Relaxed structures: TiPt

In TiPt, one Pt atom in 16 was replaced by Co, Zn or Ag. All runs used one cell of 32 atoms, in which the atoms and the lattice relaxed.

Co substituting for Pt in TiPt (Pmma), 1 in 16, relaxed in PBE:
{"group": "Imm2", "cell": {"a": 9.221, "b": 11.098, "c": 9.727}, "sites": [["Co", "2b", 0, 0.5, 0.782], ["Pt", "2a", 0, 0, 0.2809], ["Pt", "2a", 0, 0, 0.78], ["Pt", "2b", 0, 0.5, 0.2804], ["Pt", "4c", 0.2485, 0, 0.9682], ["Pt", "4c", 0.2489, 0.5, 0.9684], ["Pt", "4d", 0, 0.2496, 0.2796], ["Pt", "4d", 0, 0.2526, 0.7806], ["Pt", "8e", 0.2496, 0.2502, 0.4697], ["Ti", "4d", 0, 0.1261, 0.5259], ["Ti", "4d", 0, 0.1261, 0.0288], ["Ti", "4d", 0, 0.3777, 0.5296], ["Ti", "4d", 0, 0.3784, 0.0176], ["Ti", "8e", 0.2434, 0.3786, 0.7263], ["Ti", "8e", 0.2482, 0.3733, 0.2237]]}

Zn substituting for Pt in TiPt (Pmma), 1 in 16, relaxed in PBE:
{"group": "Imm2", "cell": {"a": 9.264, "b": 11.095, "c": 9.765}, "sites": [["Pt", "2a", 0, 0, 0.2806], ["Pt", "2a", 0, 0, 0.7832], ["Pt", "2b", 0, 0.5, 0.2824], ["Pt", "4c", 0.2444, 0.5, 0.9627], ["Pt", "4c", 0.245, 0.5, 0.4746], ["Pt", "4d", 0, 0.2504, 0.2824], ["Pt", "4d", 0, 0.2546, 0.7787], ["Pt", "8e", 0.2478, 0.2504, 0.9683], ["Ti", "4d", 0, 0.1208, 0.5274], ["Ti", "4d", 0, 0.1244, 0.0241], ["Ti", "4d", 0, 0.3688, 0.5236], ["Ti", "4d", 0, 0.3735, 0.0307], ["Ti", "8e", 0.2456, 0.13, 0.2234], ["Ti", "8e", 0.2489, 0.1215, 0.7234], ["Zn", "2b", 0, 0.5, 0.7849]]}

Ag substituting for Pt in TiPt (Pmma), 1 in 16, relaxed in PBE:
{"group": "Imm2", "cell": {"a": 9.284, "b": 11.115, "c": 9.778}, "sites": [["Ag", "2b", 0, 0.5, 0.7825], ["Pt", "2a", 0, 0, 0.2802], ["Pt", "2a", 0, 0, 0.7838], ["Pt", "2b", 0, 0.5, 0.2823], ["Pt", "4c", 0.2453, 0.5, 0.4749], ["Pt", "4c", 0.2481, 0.5, 0.9661], ["Pt", "4d", 0, 0.2503, 0.2823], ["Pt", "4d", 0, 0.2507, 0.7778], ["Pt", "8e", 0.2477, 0.2504, 0.9681], ["Ti", "4d", 0, 0.1213, 0.5272], ["Ti", "4d", 0, 0.1246, 0.0234], ["Ti", "4d", 0, 0.3684, 0.5218], ["Ti", "4d", 0, 0.3729, 0.0321], ["Ti", "8e", 0.2448, 0.1305, 0.2231], ["Ti", "8e", 0.249, 0.1213, 0.7238]]}
